Crystal record: MoVAs3 (C2/m)

The starting structure is that of Mo2As3 (C2/m), with the Mo on one of its sites replaced by V.

VASP relaxed the atoms and the lattice in PBE, with PBE PAW potentials (V_pv, As, Mo_pv), a 520 eV cutoff, Gaussian smearing of 0.1 eV and 8×8×8 k-points along the computed cell's own vectors. The spins are collinear and spin–orbit coupling is left out, so no moment has an orbital part. An atom's moment is the part within a sphere round it, so the atoms' moments needn't add up to the cell's.

Computing times, on virtual CPUs of a shared server
Method | k-points | Work | Runs | Total CPU time
PBE (VASP) | 8×8×8 | 1 cell of 10 atoms, relaxed | 7 | 6.5 h
A total includes any relaxation, mostly from another method's geometry, and further runs for band edges, spin states, other properties or references, whose cells and meshes can differ.

The PBE formation energy is against the pure elements, each relaxed by the same method, and has no fitted corrections. In a test on known compounds, such values lay typically 0.05 eV per atom from measured enthalpies, and over 0.18 in one case of ten. It doesn't show whether the crystal is stable against other compounds.

The crystal is monoclinic, C2/m (No. 12), with a = 13.345 Å, b = 3.212 Å, c = 9.701 Å, β = 125.0°. These and the sites are of the conventional cell, and the computed one has 10 atoms.

Element | Site | Position | Spin moment in PBE (μB)
V | 4i | 0.2498, 0, 0.3706 | 0.00
As | 4i | 0.1270, 0, 0.0495 | 0.00
As | 4i | 0.5905, 0, 0.3159 | 0.00
As | 4i | 0.1071, 0, 0.6274 | 0.00
Mo | 4i | 0.3510, 0, 0.1346 | 0.00

Property | Method and value
Net spin moment of the 10-atom cell | PBE gives 0.00 μB
Formation energy | PBE gives −0.315 eV/atom
Volume | PBE gives 17.04 Å³ per atom

In PBE the state given has no atom with a moment of 0.1 μB or more, and no gap or one of under 0.1 eV. Its spins started with sizes of 2.5 μB on V. The crystal was first relaxed from a start with parallel spins, and two other patterns of signs were then tried at that geometry. Both ended with much the same moments as the first. An order that wasn't tried may lie lower. The relaxation kept the symmetry of the atoms and their starting spins. Any distortions of under 0.02 Å were then averaged out.